Relaxed structures: Sc3Co6CdIn2

In Sc3Co6CdIn2, every Cd atom was replaced by Al, Zn or Ga. Each began in the structure of Sc3Co6CdIn2, and the atoms and the lattice relaxed within its symmetry.

Sc3Co6CdIn2 (C2/m), relaxed in BEEF-vdW (VASP):
{"group": "C2/m", "cell": {"a": 8.945, "b": 6.072, "c": 6.899, "beta": 104.34}, "sites": [["Cd", "2c", 0, 0, 0.5], ["Co", "4f", 0.25, 0.25, 0.5], ["Co", "8j", 0.0843, 0.2529, 0.8364], ["In", "4i", 0.1693, 0.5, 0.1692], ["Sc", "2d", 0, 0.5, 0.5], ["Sc", "4i", 0.1652, 0, 0.1687]]}

Sc3Co6CdIn2 (C2/m), relaxed in HISS+SOC (our DFT code):
{"group": "C2/m", "cell": {"a": 8.827, "b": 6.121, "c": 6.896, "beta": 106.47}, "sites": [["Cd", "2c", 0, 0, 0.5], ["Co", "4f", 0.25, 0.25, 0.5], ["Co", "8j", 0.0842, 0.2537, 0.837], ["In", "4i", 0.1704, 0.5, 0.1705], ["Sc", "2d", 0, 0.5, 0.5], ["Sc", "4i", 0.1652, 0, 0.1683]]}

Sc3Co6AlIn2 (C2/m), relaxed in PBEsol (our DFT code):
{"group": "C2/m", "cell": {"a": 8.673, "b": 5.912, "c": 6.698, "beta": 104.93}, "sites": [["Al", "2c", 0, 0, 0.5], ["Co", "4f", 0.25, 0.25, 0.5], ["Co", "8j", 0.0793, 0.2418, 0.8228], ["In", "4i", 0.1659, 0.5, 0.1636], ["Sc", "2d", 0, 0.5, 0.5], ["Sc", "4i", 0.1674, 0, 0.1696]]}

Sc3Co6AlIn2 (C2/m), relaxed in BEEF-vdW (VASP):
{"group": "C2/m", "cell": {"a": 8.825, "b": 6.02, "c": 6.815, "beta": 105.05}, "sites": [["Al", "2c", 0, 0, 0.5], ["Co", "4f", 0.25, 0.25, 0.5], ["Co", "8j", 0.0793, 0.2409, 0.8217], ["In", "4i", 0.1654, 0.5, 0.163], ["Sc", "2d", 0, 0.5, 0.5], ["Sc", "4i", 0.1671, 0, 0.17]]}

Sc3Co6AlIn2 (C2/m), relaxed in r2SCAN+rVV10 (our DFT code):
{"group": "C2/m", "cell": {"a": 8.678, "b": 5.946, "c": 6.724, "beta": 105.45}, "sites": [["Al", "2c", 0, 0, 0.5], ["Co", "4f", 0.25, 0.25, 0.5], ["Co", "8j", 0.0793, 0.2425, 0.8231], ["In", "4i", 0.1664, 0.5, 0.1641], ["Sc", "2d", 0, 0.5, 0.5], ["Sc", "4i", 0.1672, 0, 0.1695]]}

Sc3Co6AlIn2 (C2/m), relaxed in HSE06 (our DFT code):
{"group": "C2/m", "cell": {"a": 8.653, "b": 6.003, "c": 6.752, "beta": 106.68}, "sites": [["Al", "2c", 0, 0, 0.5], ["Co", "4f", 0.25, 0.25, 0.5], ["Co", "8j", 0.0797, 0.2429, 0.8232], ["In", "4i", 0.1666, 0.5, 0.1647], ["Sc", "2d", 0, 0.5, 0.5], ["Sc", "4i", 0.1667, 0, 0.1694]]}

Sc3Co6AlIn2 (C2/m), relaxed in HISS+SOC (our DFT code):
{"group": "C2/m", "cell": {"a": 8.603, "b": 5.994, "c": 6.729, "beta": 107.1}, "sites": [["Al", "2c", 0, 0, 0.5], ["Co", "4f", 0.25, 0.25, 0.5], ["Co", "8j", 0.08, 0.2434, 0.8239], ["In", "4i", 0.1667, 0.5, 0.165], ["Sc", "2d", 0, 0.5, 0.5], ["Sc", "4i", 0.1667, 0, 0.1693]]}

Sc3Co6ZnIn2 (C2/m), relaxed in PBEsol (our DFT code):
{"group": "C2/m", "cell": {"a": 8.701, "b": 5.872, "c": 6.668, "beta": 103.85}, "sites": [["Co", "4f", 0.25, 0.25, 0.5], ["Co", "8j", 0.0831, 0.242, 0.8252], ["In", "4i", 0.164, 0.5, 0.1627], ["Sc", "2d", 0, 0.5, 0.5], ["Sc", "4i", 0.1647, 0, 0.1732], ["Zn", "2c", 0, 0, 0.5]]}

Sc3Co6ZnIn2 (C2/m), relaxed in BEEF-vdW (VASP):
{"group": "C2/m", "cell": {"a": 8.853, "b": 6.004, "c": 6.805, "beta": 104.31}, "sites": [["Co", "4f", 0.25, 0.25, 0.5], ["Co", "8j", 0.0829, 0.2431, 0.8259], ["In", "4i", 0.1649, 0.5, 0.1635], ["Sc", "2d", 0, 0.5, 0.5], ["Sc", "4i", 0.1646, 0, 0.1729], ["Zn", "2c", 0, 0, 0.5]]}

Sc3Co6ZnIn2 (C2/m), relaxed in r2SCAN+rVV10 (our DFT code):
{"group": "C2/m", "cell": {"a": 8.689, "b": 5.927, "c": 6.703, "beta": 104.93}, "sites": [["Co", "4f", 0.25, 0.25, 0.5], ["Co", "8j", 0.0827, 0.2439, 0.8263], ["In", "4i", 0.1659, 0.5, 0.1645], ["Sc", "2d", 0, 0.5, 0.5], ["Sc", "4i", 0.1646, 0, 0.1728], ["Zn", "2c", 0, 0, 0.5]]}

Sc3Co6ZnIn2 (C2/m), relaxed in HSE06 (our DFT code):
{"group": "C2/m", "cell": {"a": 8.666, "b": 6.007, "c": 6.758, "beta": 106.45}, "sites": [["Co", "4f", 0.25, 0.25, 0.5], ["Co", "8j", 0.0824, 0.2475, 0.8292], ["In", "4i", 0.1691, 0.5, 0.1676], ["Sc", "2d", 0, 0.5, 0.5], ["Sc", "4i", 0.1643, 0, 0.1723], ["Zn", "2c", 0, 0, 0.5]]}

Sc3Co6ZnIn2 (C2/m), relaxed in HISS+SOC (our DFT code):
{"group": "C2/m", "cell": {"a": 8.661, "b": 6.02, "c": 6.766, "beta": 106.68}, "sites": [["Co", "4f", 0.25, 0.25, 0.5], ["Co", "8j", 0.0825, 0.2482, 0.8299], ["In", "4i", 0.1697, 0.5, 0.1683], ["Sc", "2d", 0, 0.5, 0.5], ["Sc", "4i", 0.1642, 0, 0.172], ["Zn", "2c", 0, 0, 0.5]]}

Sc3Co6In2Ga (C2/m), relaxed in PBEsol (our DFT code):
{"group": "C2/m", "cell": {"a": 8.709, "b": 5.87, "c": 6.673, "beta": 103.88}, "sites": [["Co", "4f", 0.25, 0.25, 0.5], ["Co", "8j", 0.0817, 0.2402, 0.8222], ["Ga", "2c", 0, 0, 0.5], ["In", "4i", 0.1627, 0.5, 0.1609], ["Sc", "2d", 0, 0.5, 0.5], ["Sc", "4i", 0.1661, 0, 0.1712]]}

Sc3Co6In2Ga (C2/m), relaxed in BEEF-vdW (VASP):
{"group": "C2/m", "cell": {"a": 8.865, "b": 5.986, "c": 6.798, "beta": 104.06}, "sites": [["Co", "4f", 0.25, 0.25, 0.5], ["Co", "8j", 0.0817, 0.2403, 0.8222], ["Ga", "2c", 0, 0, 0.5], ["In", "4i", 0.1628, 0.5, 0.1608], ["Sc", "2d", 0, 0.5, 0.5], ["Sc", "4i", 0.1659, 0, 0.1713]]}

Sc3Co6In2Ga (C2/m), relaxed in r2SCAN+rVV10 (our DFT code):
{"group": "C2/m", "cell": {"a": 8.718, "b": 5.899, "c": 6.696, "beta": 104.27}, "sites": [["Co", "4f", 0.25, 0.25, 0.5], ["Co", "8j", 0.0816, 0.2412, 0.8228], ["Ga", "2c", 0, 0, 0.5], ["In", "4i", 0.1635, 0.5, 0.1615], ["Sc", "2d", 0, 0.5, 0.5], ["Sc", "4i", 0.1659, 0, 0.1712]]}

Sc3Co6In2Ga (C2/m), relaxed in HSE06 (our DFT code):
{"group": "C2/m", "cell": {"a": 8.681, "b": 5.971, "c": 6.735, "beta": 105.85}, "sites": [["Co", "4f", 0.25, 0.25, 0.5], ["Co", "8j", 0.0814, 0.2431, 0.8243], ["Ga", "2c", 0, 0, 0.5], ["In", "4i", 0.1651, 0.5, 0.1631], ["Sc", "2d", 0, 0.5, 0.5], ["Sc", "4i", 0.1656, 0, 0.1709]]}

Sc3Co6In2Ga (C2/m), relaxed in HISS+SOC (our DFT code):
{"group": "C2/m", "cell": {"a": 8.626, "b": 5.979, "c": 6.722, "beta": 106.61}, "sites": [["Co", "4f", 0.25, 0.25, 0.5], ["Co", "8j", 0.0815, 0.244, 0.825], ["Ga", "2c", 0, 0, 0.5], ["In", "4i", 0.1657, 0.5, 0.1639], ["Sc", "2d", 0, 0.5, 0.5], ["Sc", "4i", 0.1655, 0, 0.1707]]}
